Crystal record: InVO3 (R-3)

The starting structure is that of V2O3 (R-3c), with half of the V replaced by In in one ordered arrangement.

How was it computed?
We optimised the atoms and lattice with plane-wave PBEsol in VASP, keeping the symmetry. We then ran rSCAN (VASP) on the result. For comparison we relaxed it with local-orbital PBEsol+U (SIESTA; U = 3 eV on V 3d) and the machine-learned potential PET-OMat-S.

Where are the atoms?
The crystal is trigonal (R-3). Its primitive cell in extended XYZ format, in Å:
10
Lattice="2.9655 1.7121 7.8672 -2.9655 1.7121 7.8672 0 -3.4243 7.8672" pbc="T T T"
O 1.384 1.237 9.524
O 1.763 -0.58 14.078
O -0.38 1.817 14.078
O -1.384 -1.237 14.078
O -1.763 0.58 9.524
O 0.38 -1.817 9.524
V 0 0 22.288
V 0 0 1.314
In 0 0 13.159
In 0 0 10.443

V has 3 O at 1.69 Å.

What does the calculation predict?
Band gap (eV): PBEsol gives 2.18, PBEsol+U gives 2.76, rSCAN gives 2.61
Formation energy (eV/atom): PBEsol gives −1.763
Volume per atom (Å³): PBEsol gives 23.97, PBEsol+U gives 22.01, PET-OMat-S gives 25.38
Mean static permittivity: PBEsol gives 5.8
Bulk modulus (GPa): PET-OMat-S gives 17
Mean electronic permittivity: PBEsol gives 3.51

In PBEsol the gap is direct; the valence edge is mainly V d; the conduction edge is mainly V d.

What is known of its stability?
At 0 K, PBEsol finds no imaginary vibration at the zone centre.

Computing times, on virtual CPUs of a shared server
Method | k-points | One run
PBEsol (VASP) | 5×5×5 | not given
PBEsol+U (SIESTA) | 5×5×5 | 2.6 min on 2 CPUs
rSCAN (VASP) | 5×5×5 | not given
PET-OMat-S | n/a | under 1 s on 1 CPU
One run is the wall time to compute the 10-atom cell from scratch, at fixed geometry with those k-points, plus any analysis of its bands, orbitals and charges, which differs between methods.